Fe8Ni3Si5 (Pm-3m)

The starting structure is that of Fe11Si5 (Pm-3m), with the Fe on one of its sites replaced by Ni.

VASP relaxed the atoms and the lattice in PBE, with PBE PAW potentials (Si, Fe_pv, Ni_pv), a 520 eV cutoff, Gaussian smearing of 0.1 eV and 5×5×5 k-points along the computed cell's own vectors. The spins are collinear and spin–orbit coupling is left out, so no moment has an orbital part. An atom's moment is the part within a sphere round it, so the atoms' moments needn't add up to the cell's. In a test, such moments on V to Ni lay typically 0.2 to 0.4 μB from measured ordered moments.

Computing times, on virtual CPUs of a shared Intel Xeon server
Method | k-points | Work | Runs | Total CPU time
PBE (VASP) | 5×5×5 | 1 cell of 16 atoms, relaxed | 4 | 34 min
A total includes any relaxation, mostly from another method's geometry, and further runs for band edges, spin states, other properties or references, whose cells and meshes can differ.

The PBE formation energy is against the pure elements, each relaxed by the same method, and has no fitted corrections. In a test on known compounds, such values lay typically 0.05 eV per atom from measured enthalpies, and over 0.18 in one case of ten. It doesn't show whether the crystal is stable against other compounds.

The crystal is cubic, Pm-3m (No. 221), with a = 5.543 Å. These and the sites are of the conventional cell, and the computed one has 16 atoms.

Element | Site | Position | Spin moment in PBE (μB)
Si | 1b | 1/2, 1/2, 1/2 | −0.04
Si | 3c | 0, 1/2, 1/2 | −0.04
Si | 1a | 0, 0, 0 | −0.04
Fe | 8g | 0.2532, 0.2532, 0.2532 | 0.71
Ni | 3d | 0, 0, 1/2 | 0.56

Property | Method and value
Net spin moment of the 16-atom cell | PBE gives 6.81 μB
Formation energy | PBE gives −0.278 eV/atom
Volume | PBE gives 10.65 Å³ per atom

In PBE the state given has parallel spins, and no gap or one of under 0.1 eV. Its spins started with sizes of 3 μB on Fe and 1.5 μB on Ni. The crystal was first relaxed from a start with parallel spins, and two other patterns of signs were then tried at that geometry. Both ended with much the same moments as the first. An order that wasn't tried may lie lower. The relaxation kept the symmetry of the atoms and their starting spins. Any distortions of under 0.02 Å were then averaged out.